Monoclinic NbW2Cu2Al4 from first principles

NbW2Cu2Al4 was modelled from Ti3Cu2Al4 (C2/m) by replacing Ti by W, then replacing 33.3% of the W by Nb in an ordered pattern.

The geometry is from r2SCAN (VASP, 500 eV cutoff) under symmetry constraints. Values from the machine-learned potential SevenNet-l3i5 follow a separate relaxation.

Computing times, on virtual CPUs of a shared AMD EPYC server
Method | k-points | One run
r2SCAN (VASP) | 9×9×5 | not given
r2SCAN (GPAW) | 9×9×5 | 8 min on 8 CPUs
SevenNet-l3i5 | n/a | under 1 s on 1 CPU
One run is the wall time to compute the 9-atom cell from scratch, at fixed geometry with those k-points, plus any analysis of its bands, orbitals and charges, which differs between methods.

The density of states is a broadened average over interpolated bands, and can be 20% or more from the value at the Fermi level itself.

Method | Formation energy (eV/atom) | Volume per atom (Å³) | Bulk modulus (GPa) | Density of states within 0.4 eV of E_F (states/eV per atom)
r2SCAN | −0.053 | 14.59 | n/a | 0.65
SevenNet-l3i5 | −0.123 | 14.85 | 176 | n/a

It has no band gap in r2SCAN, and the states at the Fermi level are mainly W d and Nb d.

At 0 K, SevenNet-l3i5 finds no imaginary vibration in a supercell of 72 atoms.

data_NbW2Cu2Al4
_symmetry_space_group_name_H-M 'C2/m'
_symmetry_Int_Tables_number 12
_cell_length_a 9.283
_cell_length_b 4.29
_cell_length_c 7.862
_cell_angle_alpha 90
_cell_angle_beta 122.99
_cell_angle_gamma 90
loop_
_atom_site_label
_atom_site_fract_x
_atom_site_fract_y
_atom_site_fract_z
Al1 0.0826 0 0.4089
Al2 0.723 0 0.0676
Nb1 0 0 0
W1 0.3436 0 0.3279
Cu1 0.6126 0 0.2814